Relaxed structures: BaPbS2O8

One point defect at a time was put into BaPbS2O8: O vacancy (site 6 of 6); Pb-on-S antisite (site 1 of 2); S vacancy (site 2 of 2). The perfect cell has 24 atoms. Its lattice was held, and the atoms relaxed.

BaPbS2O8 (Pmc21), relaxed in PBE (Quantum ESPRESSO):
{"group": "Pmc2_1", "cell": {"a": 5.581, "b": 7.239, "c": 8.84}, "sites": [["Ba", "2b", 0.5, 0.407, 0.3158], ["O", "2a", 0, 0.2887, 0.1881], ["O", "2a", 0, 0.3397, 0.9098], ["O", "2b", 0.5, 0.1457, 0.0852], ["O", "2b", 0.5, 0.2061, 0.8092], ["O", "4c", 0.2188, 0.4526, 0.5776], ["O", "4c", 0.2805, 0.0571, 0.413], ["Pb", "2a", 0, 0.0727, 0.7167], ["S", "2a", 0, 0.4285, 0.0618], ["S", "2b", 0.5, 0.0655, 0.9322]]}

A neutral O vacancy (site 6 of 6) in BaPbS2O8 (Pmc21), 24-atom cell, relaxed in PBE (Quantum ESPRESSO):
23
Lattice="5.5809 0 0 0 7.2387 0 0 0 8.8396" pbc="T T T"
S 0 2.93 0.422
O 1.226 3.843 0.577
O 4.355 3.843 0.577
O 2.79 0.923 0.839
O 0 2.081 1.76
Pb 0 6.916 1.824
Ba 2.79 2.991 2.725
O 2.79 5.747 2.804
O 1.563 0.435 3.677
O 4.018 0.435 3.677
O 0 4.845 3.698
S 2.79 6.791 3.85
S 0 4.126 4.986
O 1.223 3.279 5.133
O 4.358 3.279 5.133
O 2.79 6.266 5.234
Pb 0 0.293 6.125
O 0 5.117 6.161
Ba 2.79 4.358 7.244
O 2.79 1.626 7.296
O 1.561 6.88 8.018
O 4.02 6.88 8.018
S 2.79 0.506 8.261

A neutral Pb-on-S antisite (site 1 of 2) in BaPbS2O8 (Pmc21), 24-atom cell, relaxed in PBE (Quantum ESPRESSO) (doubtful: the cell, or its vacuum, may be too small for this result):
24
Lattice="5.5809 0 0 0 7.2387 0 0 0 8.8396" pbc="T T T"
S 0 3.069 0.51
O 1.243 3.901 0.654
O 4.338 3.901 0.654
O 2.79 0.433 1.369
O 0 2.025 1.592
Pb 0 6.657 1.701
Ba 2.79 2.883 2.866
O 2.79 5.61 3.244
O 0 4.555 3.341
O 1.566 0.41 3.844
O 4.015 0.41 3.844
S 2.79 6.794 4.115
S 0 4.166 4.772
O 1.214 3.32 5.053
O 4.367 3.32 5.053
O 2.79 6.427 5.557
O 0 5.322 5.708
Pb 0 0.715 5.892
O 2.79 1.796 6.628
Ba 2.79 4.385 7.116
O 0 2.45 7.996
O 0.757 6.726 8.121
O 4.824 6.726 8.121
Pb 2.79 0.863 8.321

A neutral S vacancy (site 2 of 2) in BaPbS2O8 (Pmc21), 24-atom cell, spin-polarized, relaxed in PBE (Quantum ESPRESSO):
23
Lattice="5.5809 0 0 0 7.2387 0 0 0 8.8396" pbc="T T T"
O 0.737 4.282 0.225
O 4.844 4.282 0.225
O 2.79 1.245 0.71
O 0 2.016 0.979
Pb 0 6.204 1.28
O 0 2.103 2.233
O 2.79 5.781 2.678
Ba 2.79 2.941 2.837
O 0 4.608 3.509
O 1.574 0.374 3.773
O 4.007 0.374 3.773
S 2.79 6.715 3.843
S 0 4.084 4.896
O 1.217 3.233 5.126
O 4.364 3.233 5.126
O 2.79 5.992 5.132
Pb 0 0.426 5.782
O 0 5.195 5.919
O 2.79 1.658 7.12
Ba 2.79 4.393 7.264
O 1.569 6.989 8.027
O 4.012 6.989 8.027
S 2.79 0.637 8.201
